W5Ge2Si8 (I4mm)

The starting structure is that of WSi2 (I4/mmm), with 1/5 of the Si replaced by Ge in one ordered arrangement.

VASP relaxed the cell in PBEsol, with PBE PAW potentials (Si, Ge_d, W_sv), a 500 eV cutoff, Gaussian smearing of 0.1 eV. A copy was also relaxed with the machine-learned potential PET-MAD-S 1.6.

Computing times, on virtual CPUs of a shared server
Method | k-points | Work | Runs | Total CPU time
PBEsol (VASP) | 7×7×7 or 10×10×10 | 3 cells of 15 to 30 atoms, relaxed | 13 | 9.9 h
TPSS (VASP) | 10×10×10 | 2 cells of 15 atoms, relaxed | 6 | 42 h
PET-MAD-S 1.6 | n/a | 3 cells of 15 to 30 atoms, relaxed, some with phonons and elastic constants | 128 | 1.5 min
This crystal was computed as one of a series. A total includes any relaxation, mostly from another method's geometry, and further runs for band edges, spin states, other properties or references, whose cells and meshes can differ.

The density of states is a broadened average over interpolated bands, and can be 20% or more from the value at the Fermi level itself.

The crystal is tetragonal (I4mm). Its primitive cell in extended XYZ format, in Å:
15
Lattice="0 -3.2248 0 -3.2248 0 0 1.6124 -1.6124 -19.742" pbc="T T T"
Si 0 -3.225 -5.302
Si -1.612 -1.612 -6.611
Si -1.612 -1.612 -9.194
Si 0 -3.225 -10.51
Si 0 -3.225 -13.081
Si -1.612 -1.612 -17.123
Si 0 -3.225 -18.426
Si -1.612 -1.612 -1.26
Ge 0 -3.225 -2.661
Ge -1.612 -1.612 -14.482
W -1.612 -1.612 -19.725
W -1.612 -1.612 -4.012
W 0 -3.225 -7.91
W -1.612 -1.612 -11.804
W 0 -3.225 -15.834

At 0 K, PET-MAD-S 1.6 finds no imaginary vibration in a supercell of 60 atoms.

Property | Method and value
Formation energy (eV/atom) | PBEsol gives −0.350, PET-MAD-S 1.6 gives −0.209
Bulk modulus (GPa) | PET-MAD-S 1.6 gives 195
Density of states within 0.4 eV of E_F (states/eV per atom) | PBEsol gives 0.16